Crystal record: W3MoSe6Te2 (Pm)

The starting structure is that of WSe2 (P6_3/mmc), with 1/4 of the W replaced by Mo and 1/4 of the Se replaced by Te in one ordered arrangement.

Method
We optimised the atoms and lattice with plane-wave PBE+D3(BJ) in VASP, keeping the symmetry. We then ran the hybrid HSE06@PBE (GPAW) on the result. For comparison we relaxed it with the machine-learned potential SevenNet-l3i5+D3(BJ).

Computing times, on virtual CPUs of a shared server
Method | k-points | One run
PBE+D3(BJ) (VASP) | 4×7×2 | not given
GLLB-SC (GPAW) | 4×7×2 | 7.5 min on 2 CPUs
HSE06@PBE (GPAW) | 2×4×1 | 2.6 min on 2 CPUs
SevenNet-l3i5+D3(BJ) | n/a | under 1 s on 1 CPU
One run is the wall time to compute the 12-atom cell from scratch, at fixed geometry with those k-points, plus any analysis of its bands, orbitals and charges, which differs between methods.

Spin-orbit coupling is left out of the properties listed below, though the crystal holds Te and W.

Structure
data_W3MoSe6Te2
_symmetry_space_group_name_H-M 'Pm'
_symmetry_Int_Tables_number 6
_cell_length_a 5.765
_cell_length_b 3.334
_cell_length_c 13.116
_cell_angle_alpha 90
_cell_angle_beta 90.02
_cell_angle_gamma 90
loop_
_atom_site_label
_atom_site_fract_x
_atom_site_fract_y
_atom_site_fract_z
Se1 0.8355 0.5 0.8807
Se2 0.1654 0.5 0.381
Se3 0.8343 0.5 0.6259
Se4 0.1657 0.5 0.1252
Se5 0.3344 0 0.8782
Se6 0.6655 0 0.3785
Mo1 0.1653 0.5 0.7531
Te1 0.3343 0 0.609
Te2 0.6645 0 0.1084
W1 0.8358 0.5 0.2531
W2 0.6711 0 0.7536
W3 0.3281 0 0.2532

Stability
At 0 K, SevenNet-l3i5+D3(BJ) finds no imaginary vibration in a supercell of 24 atoms.

Properties
Band gap (eV): PBE+D3(BJ) gives 0.75, HSE06@PBE gives 1.17
Formation energy (eV/atom): PBE+D3(BJ) gives −0.457, SevenNet-l3i5+D3(BJ) gives −0.476
Volume per atom (Å³): PBE+D3(BJ) gives 21.01, SevenNet-l3i5+D3(BJ) gives 21.20
Bulk modulus (GPa): SevenNet-l3i5+D3(BJ) gives 51

In PBE+D3(BJ) the gap is indirect; the valence edge is mainly W d and Mo d; the conduction edge is mainly Mo d and W d.